Relaxed structures: Pb2PdCl6

The amount of Br in Pb2PdCl6 was varied, by putting it in place of one Cl atom (site 3 of 3) in cells of 36 and 18 atoms. In each cell the atoms and the lattice relaxed.

Pb2PdCl6 (P21/c), relaxed in HSE06:
{"group": "P2_1/c", "cell": {"a": 9.525, "b": 6.626, "c": 7.914, "beta": 90.52}, "sites": [["Cl", "4e", 0.0821, 0.7107, 0.1276], ["Cl", "4e", 0.2213, 0.1411, 0.0283], ["Cl", "4e", 0.4514, 0.6716, 0.1586], ["Pb", "4e", 0.2915, 0.5496, 0.8599], ["Pd", "2a", 0, 0, 0]]}

Pb2PdCl6 (P21/c), relaxed in PBEsol (doubtful: it relaxed to a cell whose proportions differ from the given one's by over 8%):
{"group": "P2_1/c", "cell": {"a": 8.926, "b": 6.258, "c": 8.068, "beta": 91.04}, "sites": [["Cl", "4e", 0.0514, 0.1975, 0.3506], ["Cl", "4e", 0.2427, 0.6143, 0.4712], ["Cl", "4e", 0.4396, 0.1457, 0.3318], ["Pb", "4e", 0.2781, 0.0475, 0.6228], ["Pd", "2a", 0, 0, 0]]}

Pb2PdCl6 (P21/c), relaxed in r2SCAN:
{"group": "P2_1/c", "cell": {"a": 9.088, "b": 6.348, "c": 8.137, "beta": 90.86}, "sites": [["Cl", "4e", 0.0546, 0.1981, 0.3529], ["Cl", "4e", 0.2404, 0.6177, 0.4707], ["Cl", "4e", 0.4407, 0.1463, 0.3317], ["Pb", "4e", 0.281, 0.046, 0.6225], ["Pd", "2a", 0, 0, 0]]}

Br substituting for Cl (site 3 of 3) in Pb2PdCl6 (P21/c), 4.17% Br, relaxed in HSE06:
36
Lattice="-0.055 6.6393 7.9178 -0.014 -6.6692 7.9419 9.5523 -6.6838 0.1198" pbc="T T T"
Pb 6.758 -6.995 2.936
Cl 0.74 1.41 2.962
Cl 2.104 -2.391 3.75
Pd 0.005 -3.343 3.971
Pd 9.519 -3.363 4.1
Cl 7.409 -4.29 4.301
Cl 8.759 -8.109 5.081
Pb 2.74 0.303 5.095
Cl 5.241 -7.814 5.315
Cl 5.225 -1.156 5.291
Cl 4.247 -4.462 6.724
Cl 4.264 2.161 6.703
Pb 6.747 -9.688 6.887
Cl 0.761 -4.781 6.921
Pb 6.689 -3.009 6.905
Cl 0.741 1.92 6.938
Cl 2.071 -7.649 7.733
Cl 2.103 -0.902 7.749
Pd -0.023 -0.008 7.933
Pd 9.486 -0.059 8.049
Cl 7.413 -5.784 8.266
Cl 7.391 0.907 8.261
Cl 8.78 -8.635 9.037
Pb 2.666 -3.593 9.021
Cl 8.685 -1.959 9.068
Pb 2.754 2.953 9.071
Cl 5.159 -2.164 9.226
Cl 5.261 -8.923 9.271
Br 4.285 -5.547 10.617
Cl 4.25 1.105 10.704
Pb 6.816 -7.083 10.871
Cl 0.747 1.374 10.903
Cl 2.059 -2.413 11.701
Cl 7.407 -4.342 12.22
Pb 2.72 0.268 13.049
Cl 8.734 -8.117 13.059

Br substituting for Cl (site 3 of 3) in Pb2PdCl6 (P21/c), 4.17% Br, relaxed in PBEsol (doubtful: it relaxed to a cell whose proportions differ from the given one's by over 8%):
36
Lattice="-0.1544 6.2784 8.0625 -0.123 -6.2998 8.0805 8.9653 -6.3121 -0.009" pbc="T T T"
Cl 0.389 1.263 2.835
Pb 6.429 -6.583 3.037
Cl 2.114 -2.446 3.804
Pd 8.881 -3.159 4.037
Cl 6.712 -3.874 4.275
Pb 2.378 0.251 5.038
Cl 8.421 -7.585 5.225
Cl 4.954 -7.228 5.397
Cl 4.928 -0.94 5.395
Cl 3.818 -4.078 6.732
Cl 3.803 2.206 6.68
Cl 0.364 -4.428 6.865
Cl 0.326 1.908 6.87
Pb 6.351 -9.179 7.051
Pb 6.323 -2.863 7.091
Cl 2.032 -7.075 7.82
Cl 2.04 -0.669 7.864
Pd 8.822 -6.298 8.063
Pd -0.153 6.265 8.068
Cl 6.654 -5.592 8.322
Cl 6.652 0.701 8.301
Pb 2.287 -3.376 9.029
Pb 2.347 2.816 9.048
Cl 8.351 -8.216 9.238
Cl 8.321 -1.925 9.285
Cl 4.904 -8.583 9.414
Cl 4.834 -2.196 9.41
Br 3.755 -5.422 10.668
Cl 3.759 0.909 10.76
Cl 0.287 1.207 10.915
Pb 6.362 -6.676 11.134
Cl 1.956 -2.42 11.866
Pd -0.207 3.107 12.102
Cl 6.592 -3.934 12.314
Pb 2.279 0.262 13.103
Cl 8.286 -7.575 13.339

Br substituting for Cl (site 3 of 3) in Pb2PdCl6 (P21/c), 4.17% Br, relaxed in r2SCAN:
36
Lattice="-0.1441 6.3718 8.1347 -0.1117 -6.3917 8.1516 9.1289 -6.4054 0.005" pbc="T T T"
Cl 0.426 1.286 2.885
Pb 6.526 -6.674 3.072
Cl 2.143 -2.467 3.839
Pd 9.045 -3.206 4.088
Cl 6.86 -3.955 4.332
Pb 2.458 0.245 5.082
Cl 8.56 -7.701 5.267
Cl 5.016 -0.96 5.449
Cl 5.042 -7.338 5.454
Cl 3.898 2.233 6.747
Cl 3.908 -4.142 6.8
Cl 0.414 -4.498 6.949
Cl 0.378 1.932 6.951
Pb 6.452 -9.316 7.126
Pb 6.419 -2.912 7.165
Cl 2.059 -7.205 7.882
Cl 2.071 -0.703 7.927
Pd 8.999 -6.391 8.146
Pd -0.143 6.357 8.142
Cl 6.814 -5.655 8.407
Cl 6.809 0.734 8.394
Pb 2.366 -3.414 9.114
Pb 2.436 2.864 9.129
Cl 8.494 -8.33 9.317
Cl 8.456 -1.948 9.363
Cl 5 -8.705 9.505
Cl 4.927 -2.219 9.498
Br 3.849 -5.491 10.768
Cl 3.854 0.922 10.861
Cl 0.337 1.23 11.03
Pb 6.47 -6.756 11.243
Cl 1.986 -2.432 11.972
Pd -0.189 3.154 12.21
Cl 6.754 -4.006 12.441
Pb 2.368 0.261 13.223
Cl 8.421 -7.687 13.445

Br substituting for Cl (site 3 of 3) in Pb2PdCl6 (P21/c), 8.33% Br, relaxed in HSE06:
18
Lattice="-0.0431 6.6867 -0.0266 -0.039 -0.0333 7.9438 9.5589 -0.0623 0.1032" pbc="T T T"
Pd -0.042 6.673 -0.012
Cl 7.461 0.872 0.345
Pb 2.709 3.061 1.078
Cl 8.742 4.687 1.089
Cl 5.208 4.476 1.269
Br 4.311 1.125 2.714
Pb 6.802 6.262 2.891
Cl 0.758 1.403 2.987
Cl 2.059 4.28 3.737
Pd -0.035 3.32 3.98
Cl 7.431 2.302 4.299
Pb 2.741 0.257 5.117
Cl 8.731 5.174 5.079
Cl 5.198 5.489 5.282
Cl 4.233 2.159 6.716
Cl 0.735 1.866 6.938
Pb 6.659 3.632 6.86
Cl 2.029 5.704 7.724

Br substituting for Cl (site 3 of 3) in Pb2PdCl6 (P21/c), 8.33% Br, relaxed in PBEsol (doubtful: it relaxed to a cell whose proportions differ from the given one's by over 8%):
18
Lattice="-0.0296 6.3219 -0.0191 -0.1437 -0.0228 8.0847 8.9672 -0.0436 -0.024" pbc="T T T"
Pd 8.964 -0.034 -0.019
Cl 6.808 0.707 0.252
Pb 2.427 2.922 0.937
Cl 8.455 4.384 1.157
Cl 4.985 4.076 1.301
Br 3.895 0.895 2.614
Cl 0.403 1.242 2.858
Pb 6.472 5.951 3.028
Cl 2.075 3.879 3.784
Pd -0.085 3.14 4.047
Cl 6.718 2.367 4.25
Pb 2.393 0.227 5.054
Cl 8.398 4.988 5.231
Cl 4.919 5.353 5.384
Cl 3.789 2.199 6.708
Cl 0.328 1.873 6.874
Pb 6.295 3.403 7.052
Cl 1.991 5.579 7.828

Br substituting for Cl (site 3 of 3) in Pb2PdCl6 (P21/c), 8.33% Br, relaxed in r2SCAN:
18
Lattice="-0.0306 6.4138 -0.019 -0.1343 -0.0228 8.1545 9.1339 -0.0449 -0.0108" pbc="T T T"
Pd -0.001 0.007 0.005
Cl 6.961 0.736 0.268
Pb 2.5 2.972 0.947
Cl 8.586 4.452 1.165
Cl 5.07 4.14 1.319
Br 3.98 0.912 2.64
Cl 0.437 1.264 2.905
Pb 6.573 6.053 3.062
Cl 2.095 3.954 3.82
Pd -0.084 3.186 4.084
Cl 6.87 2.382 4.306
Pb 2.473 0.22 5.097
Cl 8.53 5.06 5.266
Cl 5.007 5.424 5.439
Cl 3.883 2.224 6.775
Cl 0.38 1.895 6.956
Pb 6.393 3.453 7.126
Cl 2.017 5.63 7.884
